Relaxed structures: Ti6Al2C

In Ti6Al2C, every Al atom was replaced by Zn, Ga, Cd or In. Each began in the structure of Ti6Al2C, and the atoms and the lattice relaxed within its symmetry.

Ti6Zn2C (Fm-3m), relaxed in PBEsol (VASP):
{"group": "Fm-3m", "cell": {"a": 8.094}, "sites": [["C", "4a", 0, 0, 0], ["Ti", "24e", 0, 0, 0.2534], ["Zn", "8c", 0.25, 0.25, 0.25]]}

Ti6Cd2C (Fm-3m), spin-polarized, relaxed in PBEsol (VASP):
{"group": "Fm-3m", "cell": {"a": 8.294}, "sites": [["C", "4a", 0, 0, 0], ["Cd", "8c", 0.25, 0.25, 0.25], ["Ti", "24e", 0, 0, 0.2512]]}

Ti6In2C (Fm-3m), spin-polarized, relaxed in PBEsol (VASP):
{"group": "Fm-3m", "cell": {"a": 8.322}, "sites": [["C", "4a", 0, 0, 0], ["In", "8c", 0.25, 0.25, 0.25], ["Ti", "24e", 0, 0, 0.2538]]}

Ti6Cd2C (Fm-3m), held on the lattice of Ti6Al2C, relaxed in r2SCAN (VASP):
{"group": "Fm-3m", "cell": {"a": 8.233}, "sites": [["C", "4a", 0, 0, 0], ["Cd", "8c", 0.25, 0.25, 0.25], ["Ti", "24e", 0, 0, 0.2528]]}

Ti6Cd2C (Fm-3m), held on the lattice of Ti6Al2C, relaxed in PBEsol (VASP):
{"group": "Fm-3m", "cell": {"a": 8.162}, "sites": [["C", "4a", 0, 0, 0], ["Cd", "8c", 0.25, 0.25, 0.25], ["Ti", "24e", 0, 0, 0.2528]]}
